Relaxed structures: Ti3GeO8

One point defect at a time was put into Ti3GeO8: O vacancy (site 4 of 8); O vacancy (site 6 of 8). The perfect cell has 36 atoms. Its lattice was held, and the atoms relaxed.

Ti3GeO8 (Cm), relaxed in r2SCAN (VASP):
{"group": "Cm", "cell": {"a": 10.312, "b": 3.755, "c": 7.489, "beta": 111.39}, "sites": [["Ge", "2a", 0.246, 0, 0.3742], ["O", "2a", 0.0472, 0, 0.7721], ["O", "2a", 0.0489, 0, 0.2756], ["O", "2a", 0.2076, 0, 0.6015], ["O", "2a", 0.2105, 0, 0.1084], ["O", "2a", 0.2875, 0.5, 0.3939], ["O", "2a", 0.2967, 0.5, 0.9001], ["O", "2a", 0.443, 0, 0.4732], ["O", "2a", 0.4601, 0, 0.9768], ["Ti", "2a", 0.0027, 0, 0.9991], ["Ti", "2a", 0.2538, 0, 0.8764], ["Ti", "2a", 0.496, 0.5, 0.4988]]}

A neutral O vacancy (site 4 of 8) in Ti3GeO8 (Cm), 36-atom cell, relaxed in r2SCAN (VASP):
35
Lattice="2.7476 0 -6.9664 -5.1559 -5.6323 -0.012 -5.1559 5.6323 -0.012" pbc="T T T"
Ti 2.689 0 -6.935
O -0.508 -1.827 -6.236
O -0.508 1.827 -6.236
O -5.833 0 -6.031
O 2.05 0 -5.269
O -2.64 -1.913 -5.082
O -2.64 1.913 -5.082
Ge -0.882 -1.885 -4.378
Ge -0.882 1.885 -4.378
O -5.607 -1.934 -4.268
O -5.607 1.934 -4.268
O -0.588 0 -4.151
Ge -6.126 0 -4.094
O -4.239 0 -3.661
O -4.277 -3.786 -3.641
Ti 1.295 0 -3.567
O -4.277 3.786 -3.641
Ti -3.806 -1.885 -3.539
Ti -3.806 1.885 -3.539
O -1.906 -1.965 -2.803
O -1.906 1.965 -2.803
O -4.028 -1.855 -1.619
O -8.892 0 -1.648
O -4.028 1.855 -1.619
Ti -2.182 -1.886 -0.915
O -1.81 0 -0.862
Ti -2.182 1.886 -0.915
O -6.984 -1.847 -0.68
O -6.984 1.847 -0.68
Ti -7.455 0 -0.496
O -5.465 -3.75 -0.286
O -5.465 3.75 -0.286
O -5.498 0 -0.137
Ti -5.09 -1.873 -0.049
Ti -5.09 1.873 -0.049

A neutral O vacancy (site 4 of 8) in Ti3GeO8 (Cm), 36-atom cell, relaxed in PBEsol (GPAW):
35
Lattice="2.7481 0 -6.9605 -5.1677 -5.6249 -0.0163 -5.1677 5.6249 -0.0163" pbc="T T T"
Ti 2.695 0 -6.925
O -0.522 -1.821 -6.244
O -0.522 1.821 -6.244
O -5.849 0 -6.044
O -8.256 0 -5.283
O -2.656 -1.905 -5.085
O -2.656 1.905 -5.085
Ge -0.893 -1.886 -4.379
Ge -0.893 1.886 -4.379
O -5.616 -1.923 -4.271
O -5.616 1.923 -4.271
Ge -6.156 0 -4.09
O -0.585 0 -4.14
O -4.291 -3.781 -3.643
O -4.249 0 -3.648
Ti 1.288 0 -3.56
O -4.291 3.781 -3.643
Ti -3.816 -1.877 -3.536
Ti -3.816 1.877 -3.536
O -1.925 -1.968 -2.798
O -1.925 1.968 -2.798
O -8.896 0 -1.665
O -4.036 -1.857 -1.62
O -4.036 1.857 -1.62
Ti -2.188 -1.881 -0.911
O -1.812 0 -0.853
Ti -2.188 1.881 -0.911
O -7 -1.849 -0.672
O -7 1.849 -0.672
Ti -7.47 0 -0.503
O -5.478 -3.749 -0.3
O -5.478 3.749 -0.3
O -5.51 0 -0.168
Ti -5.107 -1.871 -0.061
Ti -5.107 1.871 -0.061

A neutral O vacancy (site 6 of 8) in Ti3GeO8 (Cm), 36-atom cell, relaxed in r2SCAN (VASP):
35
Lattice="2.7476 0 -6.9664 -5.1559 -5.6323 -0.012 -5.1559 5.6323 -0.012" pbc="T T T"
O -0.565 -1.766 -6.171
O -5.639 0 -6.2
O -0.565 1.766 -6.171
O -2.719 -2.03 -5.076
O -7.748 0 -5.056
O -2.719 2.03 -5.076
Ge -0.982 -2.094 -4.405
Ge -6 0 -4.38
Ge -0.982 2.094 -4.405
O -5.664 -1.833 -4.225
O -5.664 1.833 -4.225
O -4.448 -3.952 -3.744
O -4.238 0 -3.667
O -4.448 3.952 -3.744
Ti -3.806 -1.898 -3.48
Ti -3.806 1.898 -3.48
Ti -8.799 0 -3.437
O -1.9 -1.757 -2.834
O -7.001 0 -2.777
O -1.9 1.757 -2.834
O -4.046 -1.985 -1.611
O -9.151 0 -1.576
O -4.046 1.985 -1.611
Ti -2.198 -1.857 -0.86
Ti -2.198 1.857 -0.86
Ti -7.326 0 -0.808
O -6.995 -1.897 -0.733
O -1.836 0 -0.697
O -6.995 1.897 -0.733
O -5.502 -3.776 -0.186
O -5.489 0 -0.153
O -5.502 3.776 -0.186
Ti -5.136 -1.897 -0.045
Ti -10.268 0 -0.026
Ti -5.136 1.897 -0.045
